Relaxed structures: La2Co3PtAs4

One point defect at a time was put into La2Co3PtAs4: Co vacancy (4-fold site); La-on-Co antisite (4-fold site); Co-on-As antisite (site 2 of 3). The perfect cell has 30 atoms. Its lattice was held, and the atoms relaxed.

La2Co3PtAs4 (P-4m2), spin-polarized, relaxed in PBEsol:
{"group": "P-4m2", "cell": {"a": 4.192, "c": 9.557}, "sites": [["As", "1c", 0.5, 0.5, 0.5], ["As", "1d", 0, 0, 0.5], ["As", "2g", 0, 0.5, 0.8548], ["Co", "1a", 0, 0, 0], ["Co", "2g", 0, 0.5, 0.6098], ["La", "2g", 0, 0.5, 0.2568], ["Pt", "1b", 0.5, 0.5, 0]]}

A neutral Co vacancy (4-fold site) in La2Co3PtAs4 (P-4m2), 30-atom cell, spin-polarized, relaxed in PBEsol:
{"group": "C222", "cell": {"a": 5.928, "b": 17.785, "c": 9.557}, "sites": [["As", "2c", 0, 0.5, 0.5], ["As", "2d", 0, 0, 0.5], ["As", "4h", 0, 0.1664, 0.5], ["As", "4h", 0, 0.3338, 0.5], ["As", "4k", 0.25, 0.25, 0.8538], ["As", "8l", 0.2368, 0.4118, 0.1448], ["Co", "4g", 0, 0.3341, 0], ["Co", "4k", 0.25, 0.25, 0.6099], ["Co", "8l", 0.2496, 0.4171, 0.3899], ["La", "4k", 0.25, 0.25, 0.2579], ["La", "8l", 0.246, 0.0826, 0.7456], ["Pt", "2b", 0, 0.5, 0], ["Pt", "4g", 0, 0.1687, 0]]}

A neutral La-on-Co antisite (4-fold site) in La2Co3PtAs4 (P-4m2), 30-atom cell, spin-polarized, relaxed in PBEsol:
{"group": "C222", "cell": {"a": 5.928, "b": 17.785, "c": 9.557}, "sites": [["As", "2c", 0, 0.5, 0.5], ["As", "2d", 0, 0, 0.5], ["As", "4h", 0, 0.1677, 0.5], ["As", "4h", 0, 0.3317, 0.5], ["As", "4k", 0.25, 0.25, 0.8559], ["As", "8l", 0.2149, 0.4057, 0.1593], ["Co", "4g", 0, 0.3331, 0], ["Co", "4k", 0.25, 0.25, 0.6123], ["Co", "8l", 0.2469, 0.4163, 0.3969], ["La", "2a", 0, 0, 0], ["La", "4k", 0.25, 0.25, 0.2601], ["La", "8l", 0.2414, 0.0843, 0.7335], ["Pt", "2b", 0, 0.5, 0], ["Pt", "4g", 0, 0.1695, 0]]}

A neutral Co-on-As antisite (site 2 of 3) in La2Co3PtAs4 (P-4m2), 30-atom cell, spin-polarized, relaxed in PBEsol:
{"group": "C222", "cell": {"a": 5.928, "b": 17.785, "c": 9.557}, "sites": [["As", "2c", 0, 0.5, 0.5], ["As", "4h", 0, 0.1618, 0.5], ["As", "4h", 0, 0.3334, 0.5], ["As", "4k", 0.25, 0.25, 0.8532], ["As", "8l", 0.25, 0.4162, 0.1447], ["Co", "2a", 0, 0, 0], ["Co", "2d", 0, 0, 0.5], ["Co", "4g", 0, 0.3333, 0], ["Co", "4k", 0.25, 0.25, 0.6073], ["Co", "8l", 0.2486, 0.0808, 0.3887], ["La", "4k", 0.25, 0.25, 0.2582], ["La", "8l", 0.2464, 0.416, 0.7443], ["Pt", "2b", 0, 0.5, 0], ["Pt", "4g", 0, 0.1671, 0]]}
